Trigonal GePb3C4 from first principles

GePb3C4 was built from GeSi3C4 (R3m; itself made from C by substitution) by replacing Si by Pb.

How was it computed?
We optimised the atoms and lattice with plane-wave PBEsol in VASP, keeping the symmetry. For comparison we relaxed it with the machine-learned potential PET-MAD-S 1.6.

Computing times, on virtual CPUs of a shared server
Method | k-points | One run
PBEsol (VASP) | 14×14×14 | 3.3 min on 8 CPUs
SCAN (VASP) | 14×14×14 | 5.2 min on 8 CPUs
PET-MAD-S 1.6 | n/a | under 1 s on 1 CPU
One run is the wall time to compute the 8-atom cell from scratch, at fixed geometry with those k-points, plus any analysis of its bands, orbitals and charges, which differs between methods.

A machine-learned potential finds that this structure, once disturbed, distorts and gains at least 342 meV per atom. The density of states is a broadened average over interpolated bands, and can be 20% or more from the value at the Fermi level itself. The formation energy's elemental references include diamond-cubic C.

Where are the atoms?
The crystal is trigonal (R3m). Its primitive cell in JSON:
{"lattice_angstrom": [[1.603, 2.7764, 0.0], [-1.603, 2.7764, 0.0], [0.0, -1.8509, 14.7701]], "species": ["C", "C", "C", "C", "Pb", "Pb", "Pb", "Ge"], "fractional": [[0.3367, 0.3367, 0.01], [0.4845, 0.4845, 0.4534], [0.7391, 0.7391, 0.2174], [0.062, 0.062, 0.186], [0.2833, 0.2833, 0.85], [0.5362, 0.5362, 0.6085], [0.7916, 0.7916, 0.3747], [0.0167, 0.0167, 0.05]]}

What is known of its stability?
At 0 K, PET-MAD-S 1.6 finds almost no stiffness against one strain. In PBEsol it is unstable against its elements.

What does the calculation predict?
Property | Method and value
Formation energy (eV/atom) | PBEsol gives 1.277, PET-MAD-S 1.6 gives 1.302
Volume per atom (Å³) | PBEsol gives 16.43, PET-MAD-S 1.6 gives 17.16
Density of states at E_F (states/eV per atom) | PBEsol gives 0.17

It has no band gap in PBEsol, and the states at the Fermi level are mainly Pb p and C p.